Relaxed structures: Pd4NiAl5

Films of Pd4NiAl5 with (110) faces were cut to different thicknesses. Each has the bulk's composition, and bare surfaces. The in-plane lattice was held at the bulk's, and all atoms relaxed.

Pd4NiAl5 (P4/mmm), relaxed in PBEsol:
{"group": "P4/mmm", "cell": {"a": 3.005, "c": 15.089}, "sites": [["Al", "1d", 0.5, 0.5, 0.5], ["Al", "2h", 0.5, 0.5, 0.0896], ["Al", "2h", 0.5, 0.5, 0.2951], ["Ni", "1a", 0, 0, 0], ["Pd", "2g", 0, 0, 0.1926], ["Pd", "2g", 0, 0, 0.3969]]}

Pd4NiAl5 (P4/mmm), relaxed in r2SCAN+rVV10:
{"group": "P4/mmm", "cell": {"a": 3.003, "c": 15.099}, "sites": [["Al", "1d", 0.5, 0.5, 0.5], ["Al", "2h", 0.5, 0.5, 0.0894], ["Al", "2h", 0.5, 0.5, 0.2949], ["Ni", "1a", 0, 0, 0], ["Pd", "2g", 0, 0, 0.1926], ["Pd", "2g", 0, 0, 0.3968]]}

The (110) surface of Pd4NiAl5 (P4/mmm), 4.2 Å film, relaxed in r2SCAN:
20
Lattice="15.132 0 0 0 4.2588 0 0 0 15.115" pbc="T T F"
Al 1.384 0 6.508
Al 4.438 0 6.538
Al 10.693 0 6.538
Al 13.748 0 6.508
Pd 2.877 2.129 6.491
Pd 5.965 2.129 6.511
Pd 9.167 2.129 6.511
Pd 12.255 2.129 6.491
Al 7.566 0 6.586
Ni 0 2.129 6.608
Ni 0 0 8.508
Al 7.566 2.129 8.529
Pd 2.877 0 8.624
Pd 5.965 0 8.604
Pd 9.167 0 8.604
Pd 12.255 0 8.624
Al 1.384 2.129 8.607
Al 4.438 2.129 8.577
Al 10.693 2.129 8.577
Al 13.748 2.129 8.607

The (110) surface of Pd4NiAl5 (P4/mmm), 4.2 Å film, relaxed in PBEsol:
20
Lattice="15.0905 0 0 0 4.2488 0 0 0 15.115" pbc="T T F"
Al 1.384 0 6.492
Al 4.429 0 6.512
Al 10.661 0 6.512
Al 13.706 0 6.492
Pd 2.876 2.124 6.509
Pd 5.954 2.124 6.529
Pd 9.137 2.124 6.529
Pd 12.215 2.124 6.509
Al 7.545 0 6.557
Ni 0 2.124 6.614
Ni 0 0 8.501
Pd 2.876 0 8.606
Pd 5.954 0 8.586
Pd 9.137 0 8.586
Pd 12.215 0 8.606
Al 1.384 2.124 8.623
Al 4.429 2.124 8.603
Al 7.545 2.124 8.558
Al 10.661 2.124 8.603
Al 13.706 2.124 8.623

The (110) surface of Pd4NiAl5 (P4/mmm), 4.2 Å film, relaxed in r2SCAN+rVV10:
20
Lattice="15.0984 0 0 0 4.2476 0 0 0 15.115" pbc="T T F"
Al 1.385 0 6.505
Al 4.438 0 6.528
Al 10.66 0 6.528
Al 13.714 0 6.505
Pd 2.883 2.124 6.5
Pd 5.965 2.124 6.515
Pd 9.133 2.124 6.515
Pd 12.215 2.124 6.5
Al 7.549 0 6.565
Ni 0 2.124 6.615
Ni 0 0 8.5
Al 7.549 2.124 8.55
Pd 2.883 0 8.615
Pd 5.965 0 8.6
Pd 9.133 0 8.6
Pd 12.215 0 8.615
Al 1.385 2.124 8.61
Al 4.438 2.124 8.587
Al 10.66 2.124 8.587
Al 13.714 2.124 8.61

The (110) surface of Pd4NiAl5 (P4/mmm), 6.3 Å film, relaxed in r2SCAN:
30
Lattice="15.132 0 0 0 4.2588 0 0 0 17.23" pbc="T T F"
Al 4.494 0 6.426
Al 7.566 0 6.42
Al 10.638 0 6.426
Al 1.375 0 6.493
Al 13.757 0 6.493
Pd 2.945 2.129 6.585
Pd 6.029 2.129 6.575
Pd 9.103 2.129 6.575
Pd 12.187 2.129 6.585
Ni 0 2.129 6.698
Ni 0 0 8.615
Pd 2.956 0 8.615
Pd 6.022 0 8.615
Pd 9.11 0 8.615
Pd 12.176 0 8.615
Al 1.408 2.129 8.615
Al 4.496 2.129 8.615
Al 7.566 2.129 8.615
Al 10.636 2.129 8.615
Al 13.724 2.129 8.615
Ni 0 2.129 10.532
Pd 2.945 2.129 10.645
Pd 12.187 2.129 10.645
Al 1.375 0 10.737
Al 13.757 0 10.737
Pd 6.029 2.129 10.655
Pd 9.103 2.129 10.655
Al 4.494 0 10.804
Al 7.566 0 10.81
Al 10.638 0 10.804

The (110) surface of Pd4NiAl5 (P4/mmm), 6.3 Å film, relaxed in PBEsol:
30
Lattice="15.0905 0 0 0 4.2488 0 0 0 17.23" pbc="T T F"
Al 4.481 0 6.417
Al 7.545 0 6.413
Al 10.609 0 6.417
Al 1.379 0 6.487
Al 13.711 0 6.487
Pd 2.939 2.124 6.594
Pd 6.012 2.124 6.584
Pd 9.079 2.124 6.584
Pd 12.152 2.124 6.594
Ni 0 2.124 6.693
Ni 0 0 8.615
Pd 2.952 0 8.615
Pd 6.007 0 8.615
Pd 9.083 0 8.615
Pd 12.139 0 8.615
Al 1.404 2.124 8.615
Al 4.484 2.124 8.615
Al 7.545 2.124 8.615
Al 10.606 2.124 8.615
Al 13.686 2.124 8.615
Ni 0 2.124 10.537
Pd 2.939 2.124 10.636
Pd 6.012 2.124 10.646
Pd 9.079 2.124 10.646
Pd 12.152 2.124 10.636
Al 1.379 0 10.743
Al 13.711 0 10.743
Al 4.481 0 10.813
Al 7.545 0 10.817
Al 10.609 0 10.813

The (110) surface of Pd4NiAl5 (P4/mmm), 6.3 Å film, relaxed in r2SCAN+rVV10:
30
Lattice="15.0984 0 0 0 4.2476 0 0 0 17.23" pbc="T T F"
Al 4.484 0 6.421
Al 7.549 0 6.414
Al 10.614 0 6.421
Al 1.373 0 6.488
Al 13.725 0 6.488
Pd 2.939 2.124 6.59
Pd 6.016 2.124 6.582
Pd 9.083 2.124 6.582
Pd 12.159 2.124 6.59
Ni 0 2.124 6.7
Ni 0 0 8.615
Pd 2.948 0 8.615
Pd 6.008 0 8.615
Pd 9.09 0 8.615
Pd 12.15 0 8.615
Al 1.404 2.124 8.615
Al 4.485 2.124 8.615
Al 7.549 2.124 8.615
Al 10.613 2.124 8.615
Al 13.694 2.124 8.615
Ni 0 2.124 10.531
Pd 2.939 2.124 10.64
Pd 6.016 2.124 10.648
Pd 9.083 2.124 10.648
Pd 12.159 2.124 10.64
Al 1.373 0 10.742
Al 13.725 0 10.742
Al 4.484 0 10.809
Al 7.549 0 10.816
Al 10.614 0 10.809

The (110) surface of Pd4NiAl5 (P4/mmm), 8.5 Å film, relaxed in r2SCAN:
40
Lattice="15.132 0 0 0 4.2588 0 0 0 19.3451" pbc="T T F"
Al 4.476 0 6.431
Al 7.566 0 6.423
Al 10.656 0 6.431
Al 1.369 0 6.509
Al 13.763 0 6.509
Pd 6.016 2.129 6.533
Pd 9.116 2.129 6.533
Pd 2.923 2.129 6.56
Pd 12.209 2.129 6.56
Ni 0 2.129 6.677
Al 4.49 2.129 8.537
Al 7.566 2.129 8.536
Al 10.642 2.129 8.537
Al 1.385 2.129 8.596
Al 13.747 2.129 8.596
Ni 0 0 8.687
Pd 2.952 0 8.672
Pd 6.023 0 8.674
Pd 9.109 0 8.674
Pd 12.179 0 8.672
Al 1.385 0 10.749
Al 13.747 0 10.749
Ni 0 2.129 10.658
Pd 2.952 2.129 10.673
Pd 6.023 2.129 10.671
Pd 9.109 2.129 10.671
Pd 12.179 2.129 10.673
Al 4.49 0 10.808
Al 7.566 0 10.809
Al 10.642 0 10.808
Ni 0 0 12.668
Pd 2.923 0 12.785
Pd 6.016 0 12.812
Pd 9.116 0 12.812
Pd 12.209 0 12.785
Al 1.369 2.129 12.836
Al 13.763 2.129 12.836
Al 4.476 2.129 12.915
Al 7.566 2.129 12.922
Al 10.656 2.129 12.915

The (110) surface of Pd4NiAl5 (P4/mmm), 8.5 Å film, relaxed in PBEsol:
40
Lattice="15.0905 0 0 0 4.2488 0 0 0 19.3451" pbc="T T F"
Al 4.465 0 6.426
Al 7.545 0 6.417
Al 10.626 0 6.426
Al 1.372 0 6.499
Al 13.719 0 6.499
Pd 6 2.124 6.549
Pd 9.091 2.124 6.549
Pd 2.917 2.124 6.575
Pd 12.174 2.124 6.575
Ni 0 2.124 6.676
Al 4.477 2.124 8.549
Al 7.545 2.124 8.547
Al 10.613 2.124 8.549
Al 1.381 2.124 8.602
Al 13.71 2.124 8.602
Ni 0 0 8.681
Pd 2.943 0 8.673
Pd 6.006 0 8.674
Pd 9.084 0 8.674
Pd 12.147 0 8.673
Al 1.381 0 10.743
Al 13.71 0 10.743
Ni 0 2.124 10.664
Pd 2.943 2.124 10.672
Pd 6.006 2.124 10.671
Pd 9.084 2.124 10.671
Pd 12.147 2.124 10.672
Al 4.477 0 10.796
Al 7.545 0 10.798
Al 10.613 0 10.796
Ni 0 0 12.669
Pd 2.917 0 12.77
Pd 6 0 12.796
Pd 9.091 0 12.796
Pd 12.174 0 12.77
Al 1.372 2.124 12.846
Al 13.719 2.124 12.846
Al 4.465 2.124 12.919
Al 7.545 2.124 12.928
Al 10.626 2.124 12.919

The (110) surface of Pd4NiAl5 (P4/mmm), 8.5 Å film, relaxed in r2SCAN+rVV10:
40
Lattice="15.0984 0 0 0 4.2476 0 0 0 19.3451" pbc="T T F"
Al 4.466 0 6.428
Al 7.549 0 6.421
Al 10.632 0 6.428
Al 1.367 0 6.505
Al 13.732 0 6.505
Pd 6.003 2.124 6.544
Pd 9.096 2.124 6.544
Pd 2.918 2.124 6.569
Pd 12.18 2.124 6.569
Ni 0 2.124 6.682
Al 4.479 2.124 8.544
Al 7.549 2.124 8.543
Al 10.619 2.124 8.544
Al 1.381 2.124 8.601
Al 13.717 2.124 8.601
Ni 0 0 8.685
Pd 2.945 0 8.673
Pd 6.009 0 8.674
Pd 9.09 0 8.674
Pd 12.153 0 8.673
Al 1.381 0 10.744
Al 13.717 0 10.744
Ni 0 2.124 10.66
Pd 2.945 2.124 10.672
Pd 6.009 2.124 10.671
Pd 9.09 2.124 10.671
Pd 12.153 2.124 10.672
Al 4.479 0 10.801
Al 7.549 0 10.802
Al 10.619 0 10.801
Ni 0 0 12.663
Pd 2.918 0 12.776
Pd 6.003 0 12.801
Pd 9.096 0 12.801
Pd 12.18 0 12.776
Al 1.367 2.124 12.84
Al 13.732 2.124 12.84
Al 4.466 2.124 12.917
Al 7.549 2.124 12.924
Al 10.632 2.124 12.917
